Relaxed structures: As4Te3S3

In As4Te3S3, every As atom was replaced by P or Bi. Each began in the structure of As4Te3S3, and the atoms and the lattice relaxed within its symmetry.

As4Te3S3 (Cm), relaxed in rev-vdW-DF2 (VASP):
{"group": "Cm", "cell": {"a": 13.562, "b": 3.841, "c": 9.671, "beta": 96.19}, "sites": [["As", "2a", 0.1165, 0, 0.4329], ["As", "2a", 0.2218, 0.5, 0.1455], ["As", "2a", 0.3108, 0, 0.8657], ["As", "2a", 0.3828, 0.5, 0.5509], ["S", "2a", 0.2725, 0, 0.3623], ["S", "2a", 0.3714, 0.5, 0.0402], ["S", "2a", 0.4574, 0, 0.6842], ["Te", "2a", 0.0234, 0.5, 0.2661], ["Te", "2a", 0.1282, 0, 0.9698], ["Te", "2a", 0.2153, 0.5, 0.6823]]}

Bi4Te3S3 (Cm), relaxed in rev-vdW-DF2 (VASP):
{"group": "Cm", "cell": {"a": 14.412, "b": 4.192, "c": 10.282, "beta": 96.68}, "sites": [["Bi", "2a", 0.1116, 0, 0.4542], ["Bi", "2a", 0.2116, 0.5, 0.1472], ["Bi", "2a", 0.3262, 0, 0.8723], ["Bi", "2a", 0.3782, 0.5, 0.5353], ["S", "2a", 0.2726, 0, 0.36], ["S", "2a", 0.3806, 0.5, 0.0414], ["S", "2a", 0.4611, 0, 0.6787], ["Te", "2a", 0.0187, 0.5, 0.2715], ["Te", "2a", 0.126, 0, 0.9593], ["Te", "2a", 0.2133, 0.5, 0.68]]}

Bi4Te3S3 (Cm), relaxed in r2SCAN+D3(BJ) (VASP):
{"group": "Cm", "cell": {"a": 14.549, "b": 4.17, "c": 10.306, "beta": 95.92}, "sites": [["Bi", "2a", 0.1131, 0, 0.4563], ["Bi", "2a", 0.2128, 0.5, 0.1481], ["Bi", "2a", 0.3242, 0, 0.8713], ["Bi", "2a", 0.377, 0.5, 0.5337], ["S", "2a", 0.2701, 0, 0.361], ["S", "2a", 0.377, 0.5, 0.0369], ["S", "2a", 0.4573, 0, 0.6727], ["Te", "2a", 0.0235, 0.5, 0.2767], ["Te", "2a", 0.1292, 0, 0.9642], ["Te", "2a", 0.2158, 0.5, 0.6792]]}

P4Te3S3 (Cm), held on the lattice of As4Te3S3, relaxed in rev-vdW-DF2 (VASP):
{"group": "Cm", "cell": {"a": 13.558, "b": 3.842, "c": 9.666, "beta": 96.24}, "sites": [["P", "2a", 0.1201, 0, 0.4379], ["P", "2a", 0.249, 0.5, 0.1165], ["P", "2a", 0.3092, 0, 0.8382], ["P", "2a", 0.3601, 0.5, 0.5528], ["S", "2a", 0.2708, 0, 0.3945], ["S", "2a", 0.3758, 0.5, 0.0132], ["S", "2a", 0.4331, 0, 0.6896], ["Te", "2a", 0.0363, 0.5, 0.2811], ["Te", "2a", 0.141, 0, 0.9832], ["Te", "2a", 0.2046, 0.5, 0.6929]]}
